Relaxed structures: ScTeSe

Films of ScTeSe with (010) faces were cut to different thicknesses. Each has the bulk's composition, and bare surfaces. Indices refer to the conventional cell of the ordered crystal (Cmcm). The in-plane lattice was held at the bulk's, and all atoms relaxed.

ScTeSe (Cmcm), relaxed in r2SCAN+rVV10:
{"group": "Cmcm", "cell": {"a": 4.005, "b": 14.57, "c": 5.461}, "sites": [["Sc", "4c", 0, 0.1843, 0.75], ["Se", "4c", 0, 0.1909, 0.25], ["Te", "4c", 0, 0.4658, 0.25]]}

The (010) surface of ScTeSe (Cmcm), 7.2 Å film, relaxed in r2SCAN:
6
Lattice="5.487 0 0 0 4.035 0 0 0 19.1612" pbc="T T F"
Te 4.115 2.018 6.571
Sc 4.115 0 8.604
Se 1.372 0 8.709
Se 4.115 2.018 10.452
Sc 1.372 2.018 10.558
Te 1.372 0 12.59

The (010) surface of ScTeSe (Cmcm), 7.2 Å film, relaxed in PBEsol:
6
Lattice="5.3649 0 0 0 3.9386 0 0 0 19.1612" pbc="T T F"
Te 4.024 1.969 6.587
Sc 4.024 0 8.647
Se 1.341 0 8.654
Sc 1.341 1.969 10.514
Se 4.024 1.969 10.507
Te 1.341 0 12.574

The (010) surface of ScTeSe (Cmcm), 7.2 Å film, relaxed in r2SCAN+rVV10:
6
Lattice="5.4617 0 0 0 4.0048 0 0 0 19.1612" pbc="T T F"
Te 4.096 2.002 6.556
Sc 4.096 0 8.611
Se 1.365 0 8.698
Se 4.096 2.002 10.463
Sc 1.365 2.002 10.55
Te 1.365 0 12.605

The (010) surface of ScTeSe (Cmcm), 14.5 Å film, relaxed in r2SCAN:
12
Lattice="5.487 0 0 0 4.035 0 0 0 26.4071" pbc="T T F"
Te 4.115 2.018 6.405
Sc 4.115 0 8.455
Se 1.372 0 8.689
Sc 1.372 2.018 10.413
Se 4.115 2.018 10.377
Te 1.372 0 12.685
Te 4.115 0 13.722
Se 1.372 2.018 16.031
Sc 4.115 2.018 15.994
Se 4.115 0 17.718
Sc 1.372 0 17.952
Te 1.372 2.018 20.002

The (010) surface of ScTeSe (Cmcm), 14.5 Å film, relaxed in PBEsol:
12
Lattice="5.3649 0 0 0 3.9386 0 0 0 26.4071" pbc="T T F"
Te 4.024 1.969 6.52
Sc 4.024 0 8.567
Se 1.341 0 8.67
Sc 1.341 1.969 10.415
Se 4.024 1.969 10.504
Te 1.341 0 12.67
Te 4.024 0 13.737
Se 1.341 1.969 15.903
Sc 4.024 1.969 15.993
Se 4.024 0 17.737
Sc 1.341 0 17.84
Te 1.341 1.969 19.887

The (010) surface of ScTeSe (Cmcm), 14.5 Å film, relaxed in r2SCAN+rVV10:
12
Lattice="5.4617 0 0 0 4.0048 0 0 0 26.4071" pbc="T T F"
Te 4.096 2.002 6.437
Sc 4.096 0 8.492
Se 1.365 0 8.695
Sc 1.365 2.002 10.428
Se 4.096 2.002 10.418
Te 1.365 0 12.692
Te 4.096 0 13.715
Se 1.365 2.002 15.989
Sc 4.096 2.002 15.979
Se 4.096 0 17.712
Sc 1.365 0 17.915
Te 1.365 2.002 19.971

The (010) surface of ScTeSe (Cmcm), 21.7 Å film, relaxed in r2SCAN:
18
Lattice="5.487 0 0 0 4.035 0 0 0 33.6531" pbc="T T F"
Te 4.115 2.018 6.306
Sc 4.115 0 8.36
Se 1.372 0 8.611
Sc 1.372 2.018 10.327
Se 4.115 2.018 10.291
Te 1.372 0 12.608
Te 4.115 0 13.644
Sc 4.115 2.018 15.847
Se 1.372 2.018 15.999
Se 4.115 0 17.654
Sc 1.372 0 17.806
Te 1.372 2.018 20.01
Te 4.115 2.018 21.045
Sc 4.115 0 23.326
Se 1.372 0 23.362
Se 4.115 2.018 25.042
Sc 1.372 2.018 25.293
Te 1.372 0 27.347

The (010) surface of ScTeSe (Cmcm), 21.7 Å film, relaxed in PBEsol:
18
Lattice="5.3649 0 0 0 3.9386 0 0 0 33.6531" pbc="T T F"
Te 4.024 1.969 6.489
Sc 4.024 0 8.544
Se 1.341 0 8.654
Sc 1.341 1.969 10.398
Se 4.024 1.969 10.48
Te 1.341 0 12.654
Te 4.024 0 13.729
Se 1.341 1.969 15.891
Sc 4.024 1.969 15.943
Sc 1.341 0 17.71
Se 4.024 0 17.762
Te 1.341 1.969 19.924
Te 4.024 1.969 20.999
Se 1.341 0 23.173
Sc 4.024 0 23.256
Se 4.024 1.969 24.999
Sc 1.341 1.969 25.109
Te 1.341 0 27.165

The (010) surface of ScTeSe (Cmcm), 21.7 Å film, relaxed in r2SCAN+rVV10:
18
Lattice="5.4617 0 0 0 4.0048 0 0 0 33.6531" pbc="T T F"
Te 4.096 2.002 6.372
Sc 4.096 0 8.432
Se 1.365 0 8.648
Sc 1.365 2.002 10.374
Se 4.096 2.002 10.365
Te 1.365 0 12.644
Te 4.096 0 13.669
Sc 4.096 2.002 15.871
Se 1.365 2.002 15.971
Se 4.096 0 17.682
Sc 1.365 0 17.782
Te 1.365 2.002 19.984
Te 4.096 2.002 21.009
Se 1.365 0 23.288
Sc 4.096 0 23.279
Se 4.096 2.002 25.005
Sc 1.365 2.002 25.221
Te 1.365 0 27.281
